Crystal record: TaMo3Ge4Si4 (Pm)

The starting structure is that of MoGe2 (Pnma), with 1/2 of the Ge replaced by Si and 1/4 of the Mo replaced by Ta in one ordered arrangement.

Structure relaxed by r2SCAN in our DFT code. Relaxed separately: PBEsol (our DFT code), the machine-learned potential PET-OMAD-S and the hybrid HSE06 (our DFT code).

Computing times, on virtual CPUs of a shared AMD EPYC server
Method | k-points | One run
r2SCAN (our DFT code) | 5×9×4 | 2.2 min on 1 CPU
r2SCAN (GPAW) | 5×9×4 | not given
PBEsol (our DFT code) | 5×9×4 | 85 s on 1 CPU
OFR2 (VASP) | 5×9×4 | not given
r2SCAN+D3(BJ)-ATM (our DFT code) | 5×9×4 | 1.8 min on 6 CPUs
HSE06 (our DFT code) | 5×9×4 | 93 s on 6 CPUs
PET-OMAD-S | n/a | under 1 s on 1 CPU
PBEsol+DMFT (w2dynamics) | 10×6×4 | not given
One run is the wall time to compute the 12-atom cell from scratch, at fixed geometry with those k-points, plus any analysis of its bands, orbitals and charges, which differs between methods. DMFT's k-points and times are for primitive cells, which can have fewer atoms, and one run covers its bands and all the iterations of its loop.

HSE06 tends to make a metal's bands too wide and its moments too large, so a GGA is often nearer to measurement. The density of states is a broadened average over interpolated bands, and can be 20% or more from the value at the Fermi level itself.

The crystal is monoclinic (Pm). Its primitive cell in fractional coordinates:
a, b, c = 6.251, 3.388, 8.589 Å; α, β, γ = 90°, 90°, 90°
Si 0.0715 0.5 0.6256
Si 0.4294 0 0.1206
Si 0.3625 0 0.5461
Si 0.1412 0.5 0.0374
Ge 0.9262 0 0.374
Ge 0.5658 0.5 0.8736
Ge 0.6291 0.5 0.4641
Ge 0.8718 0 0.9622
Mo 0.2472 0 0.8259
Mo 0.747 0.5 0.1715
Mo 0.7541 0 0.6745
Ta 0.254 0.5 0.3246

Formation energy (eV/atom): r2SCAN gives −0.267, PBEsol gives −0.374, PET-OMAD-S gives −0.379, HSE06 gives −0.329
Bulk modulus (GPa): PBEsol gives 185, PET-OMAD-S gives 175
Density of states within 0.4 eV of E_F (states/eV per atom): r2SCAN gives 0.20, PBEsol gives 0.21, HSE06 gives 0.15
Shear modulus (GPa): PBEsol gives 136, PET-OMAD-S gives 118

At 0 K, PBEsol finds no imaginary vibration at the zone centre.